Sc2CoGa (P4/mmm)

Sc2CoGa was derived from Sc2CoIn (P4/mmm) by replacing In by Ga.

Structure relaxed by PBEsol in the program VASP. Also run on that structure: the hybrid HSE06 (our DFT code). Relaxed separately: the machine-learned potential MACE-MPA-0.

Computing times, on virtual CPUs of a shared AMD EPYC server
Method | k-points | One run
PBEsol (VASP) | 12×12×6 | not given
MGGAC (VASP) | 12×12×6 | not given
r2SCAN (our DFT code) | 12×12×6 | 32 s on 1 CPU
HSE06 (our DFT code) | 10×10×5 | 61 s on 6 CPUs
HISS (our DFT code) | 10×10×5 | 67 s on 6 CPUs
MACE-MPA-0 | n/a | under 1 s on 1 CPU
PBEsol+DMFT (w2dynamics) | 16×16×8 | not given
One run is the wall time to compute the 4-atom cell from scratch, at fixed geometry with those k-points, plus any analysis of its bands, orbitals and charges, which differs between methods. DMFT's k-points and times are for primitive cells, which can have fewer atoms, and one run covers its bands and all the iterations of its loop.

The anisotropy is the energy with the spins across an axis, as a mean over such directions, less that with them along it. Here that axis is the crystal's main axis of symmetry. It is the spin-orbit part alone, with no dipolar or shape energy, for a perfectly ordered crystal at 0 K, from the magnetic force theorem on a finer k-mesh than the one listed (in the first method, 20×20×10). In tests on 17 metals, PBEsol gave the measured sign for 16, but came within a factor of two for only 10. HSE06 tends to make a metal's bands too wide and its moments too large, so a GGA is often nearer to measurement. The spins were started parallel, and another order may lie lower.

data_Sc2CoGa
_symmetry_space_group_name_H-M 'P4/mmm'
_symmetry_Int_Tables_number 123
_cell_length_a 3.171
_cell_length_b 3.171
_cell_length_c 6.557
_cell_angle_alpha 90
_cell_angle_beta 90
_cell_angle_gamma 90
loop_
_atom_site_label
_atom_site_fract_x
_atom_site_fract_y
_atom_site_fract_z
Sc1 0 0 0.2273
Co1 0.5 0.5 0
Ga1 0.5 0.5 0.5

At 0 K, PBEsol finds no imaginary vibration at the zone centre, though MACE-MPA-0 finds it unstable, with imaginary vibration in a supercell of 16 atoms (down to 51i cm⁻¹).

Property | Method and value
Formation energy (eV/atom) | PBEsol gives −0.518, MACE-MPA-0 gives −0.503
Spin moment per atom (μB) | PBEsol gives 0.14, HSE06 gives 0.28
Volume per atom (Å³) | PBEsol gives 16.48, MACE-MPA-0 gives 17.00
Magnetocrystalline anisotropy (positive for an easy axis), in meV/atom | PBEsol gives 0.002

It has no band gap in PBEsol, and the states at the Fermi level are mainly Co d and Sc d. It has none in HSE06 or HISS either. Dynamical mean-field theory (PBEsol+DMFT in w2dynamics; U = 7.3 eV and J = 0.88 eV on Co d) describes the paramagnet at 600 K. Such results depend on U and J. The paramagnet is a Fermi liquid. It has a mass enhancement of 1.6 and no large unscreened d moment.